Relaxed structures: Bi2Sb2Se3Te3

In Bi2Sb2Se3Te3, one Bi atom in 6 (next to 6 Se) was replaced by Zr, Sn or Pb. All runs used one cell of 30 atoms, in which the atoms and the lattice relaxed.

Bi2Sb2Se3Te3 (Cm), relaxed in PBE+D3(BJ) (VASP):
{"group": "Cm", "cell": {"a": 7.281, "b": 4.207, "c": 19.619, "beta": 97.13}, "sites": [["Bi", "2a", 0.2999, 0.5, 0.3998], ["Bi", "2a", 0.3041, 0, 0.9112], ["Sb", "2a", 0.1954, 0, 0.5873], ["Sb", "2a", 0.1995, 0.5, 0.0984], ["Se", "2a", 0.0023, 0, 0.0065], ["Se", "2a", 0.1064, 0, 0.32], ["Se", "2a", 0.4985, 0, 0.4956], ["Te", "2a", 0.1058, 0.5, 0.8172], ["Te", "2a", 0.3922, 0.5, 0.6766], ["Te", "2a", 0.396, 0, 0.1871]]}

Zr substituting for Bi (next to 6 Se) in Bi2Sb2Se3Te3 (Cm), 1 in 6, relaxed in PBE+D3(BJ) (VASP):
30
Lattice="-6.2893 -3.6321 -0.0008 6.2893 -3.6321 -0.0008 0 2.4258 19.4278" pbc="T T T"
Se -2.094 -3.638 0.103
Se 2.094 -3.638 0.103
Se 0 -0.002 0.1
Sb 0 -4.846 1.927
Sb -2.099 -1.218 1.901
Sb 2.099 -1.218 1.901
Te -4.176 -2.438 3.627
Te 0 -2.414 3.63
Te 4.176 -2.438 3.627
Se -1.931 -3.719 6.359
Se 1.931 -3.719 6.359
Se 0 0.199 6.365
Bi -2.103 -1.202 7.76
Bi 2.103 -1.202 7.76
Zr 0 -4.835 7.853
Se 0 -2.579 9.511
Se -4.337 -2.337 9.521
Se 4.337 -2.337 9.521
Sb -2.09 -3.626 11.433
Sb 2.09 -3.626 11.433
Sb 0 0.018 11.431
Te 0 -4.84 13.133
Te -2.102 -1.201 13.144
Te 2.102 -1.201 13.144
Te -4.191 -2.421 15.842
Te 0 -2.417 15.842
Te 4.191 -2.421 15.842
Bi -2.095 -3.634 17.692
Bi 2.095 -3.634 17.692
Bi 0 0.003 17.692

Sn substituting for Bi (next to 6 Se) in Bi2Sb2Se3Te3 (Cm), 1 in 6, relaxed in PBE+D3(BJ) (VASP):
30
Lattice="-6.2983 -3.6201 0.0015 6.2983 -3.6201 0.0015 0 2.4057 19.4179" pbc="T T T"
Se -2.092 -3.628 0.149
Se 2.092 -3.628 0.149
Se 0 0.01 0.148
Sb -2.098 -1.203 1.949
Sb 2.098 -1.203 1.949
Sb 0 -4.818 1.968
Te -4.186 -2.413 3.682
Te 0 -2.389 3.694
Te 4.186 -2.413 3.682
Se -2.049 -3.661 6.213
Se 2.049 -3.661 6.213
Se 0 0.048 6.21
Bi -2.1 -1.214 7.727
Bi 2.1 -1.214 7.727
Sn 0 -4.832 7.777
Se -4.197 -2.419 9.607
Se 0 -2.414 9.601
Se 4.197 -2.419 9.607
Sb -2.11 -3.61 11.364
Sb 2.11 -3.61 11.364
Sb 0 -0.008 11.355
Te 0 -4.827 13.13
Te -2.097 -1.197 13.111
Te 2.097 -1.197 13.111
Te -4.2 -2.431 15.861
Te 0 -2.436 15.865
Te 4.2 -2.431 15.861
Bi -2.104 -3.637 17.706
Bi 2.104 -3.637 17.706
Bi 0 -0.014 17.699

Pb substituting for Bi (next to 6 Se) in Bi2Sb2Se3Te3 (Cm), 1 in 6, relaxed in PBE+D3(BJ) (VASP):
30
Lattice="-6.3177 -3.623 0.0067 6.3177 -3.623 0.0067 0 2.3801 19.4339" pbc="T T T"
Se -2.105 -3.628 0.149
Se 2.105 -3.628 0.149
Se 0 0.003 0.146
Sb 0 -4.82 1.948
Sb -2.108 -1.201 1.951
Sb 2.108 -1.201 1.951
Te -4.224 -2.396 3.675
Te 0 -2.407 3.686
Te 4.224 -2.396 3.675
Se -2.167 -3.614 6.169
Se 2.167 -3.614 6.169
Se 0 -0.106 6.16
Bi -2.111 -1.23 7.728
Bi 2.111 -1.23 7.728
Pb 0 -4.85 7.758
Se -4.184 -2.453 9.668
Se 4.184 -2.453 9.668
Se 0 -2.395 9.662
Sb -2.109 -3.629 11.406
Sb 2.109 -3.629 11.406
Sb 0 -0.012 11.396
Te -2.106 -1.208 13.148
Te 2.106 -1.208 13.148
Te 0 -4.835 13.178
Te -4.213 -2.47 15.886
Te 0 -2.47 15.886
Te 4.213 -2.47 15.886
Bi -2.11 -3.67 17.726
Bi 2.11 -3.67 17.726
Bi 0 -0.042 17.718
